Computed properties of MgYScHfO6 (R3)

MgYScHfO6 was built from MgY2HfO6 (R3) by replacing 50% of the Y by Sc in an ordered pattern.

How was it computed?
Our DFT code relaxed the cell in HSE06, with our DFT code's soft PAW datasets, plane waves to 420 eV, Gaussian smearing of 0.02 eV. That geometry also served for RPA@r2SCAN (VASP). A copy was also relaxed with r2SCAN (our DFT code).

Computing times, on virtual CPUs of a shared AMD EPYC server
Method | k-points | One run
HSE06 (our DFT code) | 6×6×6 | 52 s on 4 CPUs
r2SCAN (our DFT code) | 6×6×6 | 43 s on 1 CPU
r2SCAN+rVV10 (our DFT code) | 6×6×6 | 40 s on 1 CPU
r2SCAN0 (our DFT code) | 3×3×3 | 55 s on 1 CPU
RPA@r2SCAN (VASP) | n/a | not given
HSE06+BSE (VASP) | 5×5×5 | not given
One run is the wall time to compute the 10-atom cell from scratch, at fixed geometry with those k-points, plus any analysis of its bands, orbitals and charges, which differs between methods. Semilocal runs correct the energies, forces and stresses of r2SCAN0 (our DFT code) for a coarse k-mesh, and a single run's time leaves them out. The time of a method with +BSE in its name includes its semilocal bands and screening, but not the run whose gap it borrows. The RPA's time for a cell covers about twenty starts of its program, on the primitive cell and several k-meshes, which count as one run.

The RPA's numerical error is about 5 meV per atom in a crystal with a clear gap and 15 in one without, or at times three times that, so it doesn't resolve smaller differences.

Where are the atoms?
{"space_group": "R3 (No. 146, hexagonal axes)", "abc_angstrom": [5.435, 5.435, 14.244], "angles": [90, 90, 120], "sites": [["O", "9b", 0.0315, 0.351, 0.2837], ["O", "9b", 0.2988, 0.27, 0.1156], ["Mg", "3a", 0, 0, 0.7184], ["Sc", "3a", 0, 0, 0.0103], ["Y", "3a", 0, 0, 0.4989], ["Hf", "3a", 0, 0, 0.2204]]}

Y has 6 O at 2.19 to 2.38 Å; Hf has 6 O at 2.04 to 2.15 Å; Mg has 6 O at 2.06 to 2.22 Å.

What does the calculation predict?
Method | Band gap (eV) | Formation energy (eV/atom) | Volume per atom (Å³)
HSE06 | 6.36 | −3.463 | 12.15
r2SCAN | 5.15 | −3.613 | 12.14
RPA@r2SCAN | n/a | −3.632 | n/a

Excitons were added by the Bethe-Salpeter equation (HSE06+BSE, in VASP), on PBEsol bands moved rigidly to the gap of HSE06. In tests, such excitons' binding energies lay up to 35% above those of published calculations. The ions are held still. In a polar crystal their screening weakens the real binding, at times severalfold if it is well under 1 eV. The equation's k-mesh and limited bands can put its refractive index 5% off, or 10% near the absorption edge. HSE06's gap is often 1 to 3 eV too narrow in a wide-gap crystal, and about 1 eV in a thin film, which puts the excitons too low by as much, and an index up to 15% too high. In HSE06+BSE, the lowest direct exciton's binding energy is 1.07 eV, the lowest bright exciton's energy is 5.36 eV and the mean refractive index at 589 nm is 2.08. The binding energy counts from the smallest direct gap, and that exciton is bright.

What is known of its stability?
At 0 K, HSE06 finds no imaginary vibration at the zone centre. Its HSE06 energy of mixing from MgY2HfO6 and MgSc2HfO6 in the R3 structure is +16 meV/atom.